Relaxed structures: In3As2Sb

In In3As2Sb, one In atom in 12 (site 4 of 6) was replaced by Mg, Zn or Ga. All runs used one cell of 24 atoms, in which the atoms and the lattice relaxed.

In3As2Sb (P1), relaxed in PBEsol (VASP):
24
Lattice="-2.5607 -4.4023 7.2155 2.56 -4.4008 -7.2148 11.4619 2.2017 -0.0213" pbc="T T T"
In 2.413 -4.401 -4.584
In 6.493 -2.201 -4.57
In 10.25 -4.4 -4.404
As 1.286 -6.602 -3.553
Sb 5.062 -4.401 -3.647
As 1.286 -2.201 -3.554
As 8.974 -2.2 -3.641
In 9.001 -2.199 -1.014
In 1.277 -6.602 -0.867
In 4.987 -4.401 -0.858
In 1.278 -2.2 -0.867
In 4.987 0 -0.858
As 11.466 -2.199 -0.056
As 3.783 -6.602 0.01
Sb 7.646 -4.4 0.017
As 3.783 -2.201 0.009
Sb 7.647 0.002 0.016
In -0.148 -4.402 2.631
In 3.933 -2.202 2.645
In 7.689 -4.401 2.811
Sb 2.502 -4.402 3.568
As 6.414 -2.2 3.574
In 6.44 -2.2 6.201
As 8.905 -2.2 7.159

Mg substituting for In (site 4 of 6) in In3As2Sb (P1), 1 in 12, relaxed in PBEsol (VASP):
24
Lattice="-2.6182 -4.3017 7.2618 2.616 -4.3012 -7.2624 11.5854 2.1533 -0.068" pbc="T T T"
Mg 6.772 -2.161 -4.729
In 2.469 -4.302 -4.607
In 10.399 -4.287 -4.464
Sb 5.12 -4.175 -3.701
As 9.11 -2.15 -3.656
As 1.308 -6.465 -3.582
As 1.309 -2.139 -3.562
In 9.143 -2.15 -1.052
In 1.298 -6.455 -0.9
In 4.995 -4.323 -0.926
In 1.299 -2.147 -0.871
In 5 0.024 -0.924
As 3.773 -6.453 -0.005
As 0.001 -4.305 0.001
Sb 7.669 -4.292 0
As 3.805 -2.148 0.023
Sb 7.673 -0.003 -0.005
In -0.108 -4.304 2.667
In 3.92 -2.143 2.671
In 7.781 -4.31 2.807
Sb 2.536 -4.428 3.568
As 6.437 -2.145 3.563
In 6.488 -2.146 6.191
As 8.941 -2.143 7.174

Zn substituting for In (site 4 of 6) in In3As2Sb (P1), 1 in 12, relaxed in PBEsol (VASP):
24
Lattice="-2.5915 -4.3166 7.203 2.5893 -4.3065 -7.1977 11.4769 2.1585 -0.0651" pbc="T T T"
Zn 6.594 -2.153 -4.645
In 2.484 -4.303 -4.549
In 10.289 -4.27 -4.411
Sb 5.147 -4.145 -3.681
As 8.863 -2.156 -3.719
As 1.315 -6.463 -3.522
As 1.277 -2.155 -3.538
In 9.032 -2.157 -1.109
In 4.964 -4.341 -0.899
In 1.287 -2.156 -0.865
In 4.968 0.027 -0.903
In 1.324 -6.467 -0.844
As 11.462 -2.158 -0.09
Sb 7.62 -4.296 -0.005
As 3.781 -2.155 0.018
Sb 7.628 -0.009 -0.008
As 3.784 -6.468 0.12
In -0.12 -4.322 2.639
In 3.887 -2.156 2.654
In 7.666 -4.346 2.787
Sb 2.55 -4.472 3.513
As 6.39 -2.147 3.529
In 6.44 -2.156 6.149
As 8.884 -2.152 7.125

Ga substituting for In (site 4 of 6) in In3As2Sb (P1), 1 in 12, relaxed in PBEsol (VASP):
24
Lattice="-2.55 -4.3818 7.1748 2.5486 -4.3797 -7.174 11.3899 2.1923 -0.0293" pbc="T T T"
Ga 6.441 -2.189 -4.558
In 2.435 -4.368 -4.547
In 10.187 -4.358 -4.374
Sb 5.101 -4.291 -3.655
As 8.787 -2.194 -3.69
As 1.308 -6.562 -3.511
As 1.256 -2.2 -3.535
In 8.918 -2.189 -1.063
In 4.956 -4.386 -0.854
In 1.271 -2.194 -0.863
In 4.956 0.005 -0.858
In 1.294 -6.567 -0.828
As 11.373 -2.188 -0.081
Sb 7.604 -4.379 0.009
As 3.762 -2.191 0.008
Sb 7.608 0.002 0.014
As 3.777 -6.57 0.121
In -0.147 -4.395 2.612
In 3.892 -2.191 2.636
In 7.599 -4.4 2.789
Sb 2.535 -4.469 3.51
As 6.373 -2.183 3.542
In 6.405 -2.189 6.156
As -2.535 -4.381 7.148
